WTa4C5 (R3m)

WTa4C5 was built from MoSi4C5 (R3m; itself made from SiC by substitution) by replacing Mo by W, then replacing Si by Ta.

How was it computed?
VASP relaxed the cell in r2SCAN, with PBE PAW potentials (C, Ta_pv, W_sv), a 520 eV cutoff, Gaussian smearing of 0.1 eV. A copy was also relaxed with PBEsol (VASP) and the machine-learned potential PET-OMAD-S.

Computing times, on virtual CPUs of a shared Intel Xeon server
Method | k-points | One run
r2SCAN (VASP) | 11×11×11 | 3.5 min on 8 CPUs
PBEsol (VASP) | 11×11×11 | 4.2 min on 4 CPUs
PET-OMAD-S | n/a | under 1 s on 1 CPU
One run is the wall time to compute the 10-atom cell from scratch, at fixed geometry with those k-points, plus any analysis of its bands, orbitals and charges, which differs between methods.

The cell's proportions changed by 35% as it relaxed. The formation energy's elemental references include diamond-cubic C. The density of states is a broadened average over interpolated bands, and can be 20% or more from the value at the Fermi level itself.

What does the calculation predict?
Property | Method and value
Formation energy (eV/atom) | r2SCAN gives −0.101, PBEsol gives 0.025, PET-OMAD-S gives 0.029
Volume per atom (Å³) | r2SCAN gives 13.29, PBEsol gives 12.89, PET-OMAD-S gives 12.62
Density of states at E_F (states/eV per atom) | r2SCAN gives 0.33, PBEsol gives 0.45

It has no band gap in r2SCAN, and the states at the Fermi level are mainly Ta d.

What has been measured?
A sample of this composition has been made, with a cell that fits Fm-3m (Demirskyi et al., 2023).

What is known of its stability?
At 0 K, PET-OMAD-S finds it unstable against strain.

Where are the atoms?
The crystal is trigonal (R3m). Its primitive cell in extended XYZ format, in Å:
10
Lattice="-1.795 -3.1091 0 3.5901 0 0 0 2.0727 11.9081" pbc="T T T"
C 0 0 4.811
C 0 -2.073 2.528
C 1.795 1.036 9.711
C 1.795 -1.036 7.378
C 0 0 0.27
Ta 0 0 2.545
Ta 1.795 1.036 7.687
Ta 1.795 -1.036 5.223
Ta 1.795 -1.036 10.017
W 0 -2.073 0.439